Relaxed structures: PdCu2Sn2

Films of PdCu2Sn2 with (11-20) faces were cut to different thicknesses. Each has the bulk's composition, and bare surfaces. Indices refer to the conventional cell of the ordered crystal (P-6m2). The in-plane lattice was held at the bulk's, and all atoms relaxed.

PdCu2Sn2 (P-6m2), relaxed in PBEsol:
{"group": "P-6m2", "cell": {"a": 4.415, "c": 5.236}, "sites": [["Cu", "2i", "2/3", "1/3", 0.2414], ["Pd", "1b", 0, 0, 0.5], ["Sn", "1a", 0, 0, 0], ["Sn", "1d", "1/3", "2/3", 0.5]]}

PdCu2Sn2 (P-6m2), relaxed in r2SCAN+SOC:
{"group": "P-6m2", "cell": {"a": 4.436, "c": 5.272}, "sites": [["Cu", "2i", "2/3", "1/3", 0.2396], ["Pd", "1b", 0, 0, 0.5], ["Sn", "1a", 0, 0, 0], ["Sn", "1d", "1/3", "2/3", 0.5]]}

The (11-20) surface of PdCu2Sn2 (P-6m2), 4.4 Å film, relaxed in r2SCAN:
10
Lattice="5.2716 0 0 0 7.6858 0 0 0 15.2083" pbc="T T F"
Sn 1.318 1.081 6.326
Pd 1.318 3.901 6.387
Sn 3.954 4.093 6.603
Cu 0 6.351 6.912
Cu 2.636 6.351 6.912
Cu 0 2.508 8.296
Cu 2.636 2.508 8.296
Sn 3.954 0.25 8.605
Pd 1.318 0.058 8.822
Sn 1.318 4.924 8.882

The (11-20) surface of PdCu2Sn2 (P-6m2), 4.4 Å film, relaxed in PBEsol:
10
Lattice="5.2355 0 0 0 7.6479 0 0 0 15.2083" pbc="T T F"
Sn 1.309 1.092 6.327
Pd 1.309 3.884 6.397
Sn 3.927 4.057 6.625
Cu 0.005 6.318 6.886
Cu 2.612 6.318 6.886
Cu 0.005 2.494 8.323
Cu 2.612 2.494 8.323
Sn 3.927 0.233 8.583
Pd 1.309 0.06 8.812
Sn 1.309 4.916 8.881

The (11-20) surface of PdCu2Sn2 (P-6m2), 4.4 Å film, relaxed in r2SCAN+SOC:
10
Lattice="5.2717 0 0 0 7.6832 0 0 0 15.2083" pbc="T T F"
Sn 1.318 1.08 6.325
Pd 1.318 3.9 6.388
Sn 3.954 4.092 6.604
Cu 0 6.349 6.913
Cu 2.636 6.349 6.913
Cu 0 2.507 8.296
Cu 2.636 2.507 8.296
Sn 3.954 0.25 8.605
Pd 1.318 0.058 8.82
Sn 1.318 4.922 8.883

The (11-20) surface of PdCu2Sn2 (P-6m2), 6.6 Å film, relaxed in r2SCAN:
15
Lattice="5.2716 0 0 0 7.6858 0 0 0 17.4167" pbc="T T F"
Sn 1.318 1.039 6.123
Pd 1.318 3.62 6.552
Sn 3.954 4.016 6.763
Cu 2.683 6.422 6.826
Cu 5.224 6.422 6.826
Sn 3.954 0.218 8.708
Pd 1.318 0.257 8.708
Cu 2.659 2.578 8.708
Cu 5.248 2.578 8.708
Sn 1.318 5.131 8.708
Cu 2.683 6.422 10.591
Cu 5.224 6.422 10.591
Sn 3.954 4.016 10.654
Pd 1.318 3.62 10.865
Sn 1.318 1.039 11.294

The (11-20) surface of PdCu2Sn2 (P-6m2), 6.6 Å film, relaxed in PBEsol:
15
Lattice="5.2355 0 0 0 7.6479 0 0 0 17.4167" pbc="T T F"
Sn 1.309 1.054 6.152
Pd 1.309 3.632 6.557
Sn 3.927 3.991 6.787
Cu 2.656 6.384 6.81
Cu 5.197 6.384 6.81
Pd 1.309 0.241 8.708
Sn 3.927 0.19 8.708
Cu 2.629 2.548 8.708
Cu 5.224 2.548 8.708
Sn 1.309 5.115 8.708
Sn 3.927 3.991 10.63
Cu 2.656 6.384 10.606
Cu 5.197 6.384 10.606
Pd 1.309 3.632 10.86
Sn 1.309 1.054 11.265

The (11-20) surface of PdCu2Sn2 (P-6m2), 6.6 Å film, relaxed in r2SCAN+SOC:
15
Lattice="5.2717 0 0 0 7.6832 0 0 0 17.4167" pbc="T T F"
Sn 1.318 1.037 6.124
Pd 1.318 3.618 6.552
Sn 3.954 4.016 6.761
Cu 2.683 6.42 6.827
Cu 5.225 6.42 6.827
Sn 3.954 0.219 8.708
Pd 1.318 0.256 8.708
Cu 2.659 2.578 8.708
Cu 5.248 2.578 8.708
Sn 1.318 5.127 8.708
Cu 2.683 6.42 10.589
Cu 5.225 6.42 10.589
Sn 3.954 4.016 10.656
Pd 1.318 3.618 10.865
Sn 1.318 1.037 11.292

The (11-20) surface of PdCu2Sn2 (P-6m2), 8.8 Å film, relaxed in r2SCAN:
20
Lattice="5.2716 0 0 0 7.6858 0 0 0 19.625" pbc="T T F"
Sn 1.318 1.019 6.047
Pd 1.318 3.571 6.608
Sn 3.954 4.02 6.677
Cu 2.692 6.389 6.782
Cu 5.215 6.389 6.782
Pd 1.318 0.215 8.597
Cu 2.679 2.592 8.742
Cu 5.228 2.592 8.742
Sn 1.318 5.18 8.697
Sn 3.954 0.058 8.788
Sn 3.954 3.9 10.837
Sn 1.318 1.337 10.928
Cu 2.679 6.435 10.883
Cu 5.228 6.435 10.883
Pd 1.318 4.058 11.028
Cu 2.692 2.546 12.843
Cu 5.215 2.546 12.843
Sn 3.954 0.177 12.948
Pd 1.318 7.414 13.017
Sn 1.318 4.862 13.578

The (11-20) surface of PdCu2Sn2 (P-6m2), 8.8 Å film, relaxed in PBEsol:
20
Lattice="5.2355 0 0 0 7.6479 0 0 0 19.625" pbc="T T F"
Sn 1.309 1.047 6.075
Pd 1.309 3.602 6.611
Sn 3.927 4.006 6.699
Cu 2.662 6.354 6.782
Cu 5.191 6.354 6.782
Pd 1.309 0.205 8.593
Cu 2.651 2.561 8.715
Cu 5.202 2.561 8.715
Sn 1.309 5.158 8.721
Sn 3.927 0.018 8.819
Sn 3.927 3.842 10.806
Sn 1.309 1.334 10.904
Cu 2.651 6.385 10.91
Cu 5.202 6.385 10.91
Pd 1.309 4.029 11.032
Cu 2.662 2.53 12.843
Cu 5.191 2.53 12.843
Sn 3.927 0.182 12.926
Pd 1.309 7.426 13.014
Sn 1.309 4.871 13.55

The (11-20) surface of PdCu2Sn2 (P-6m2), 8.8 Å film, relaxed in r2SCAN+SOC:
20
Lattice="5.2717 0 0 0 7.6832 0 0 0 19.625" pbc="T T F"
Sn 1.318 1.016 6.046
Pd 1.318 3.566 6.61
Sn 3.954 4.018 6.678
Cu 2.693 6.386 6.783
Cu 5.215 6.386 6.783
Pd 1.318 0.215 8.598
Cu 2.679 2.593 8.747
Cu 5.228 2.593 8.747
Sn 1.318 5.177 8.696
Sn 3.954 0.063 8.784
Sn 3.954 3.904 10.841
Sn 1.318 1.336 10.929
Cu 2.679 6.435 10.878
Cu 5.228 6.435 10.878
Pd 1.318 4.057 11.027
Cu 2.693 2.545 12.842
Cu 5.215 2.545 12.842
Sn 3.954 0.176 12.947
Pd 1.318 7.408 13.015
Sn 1.318 4.857 13.579
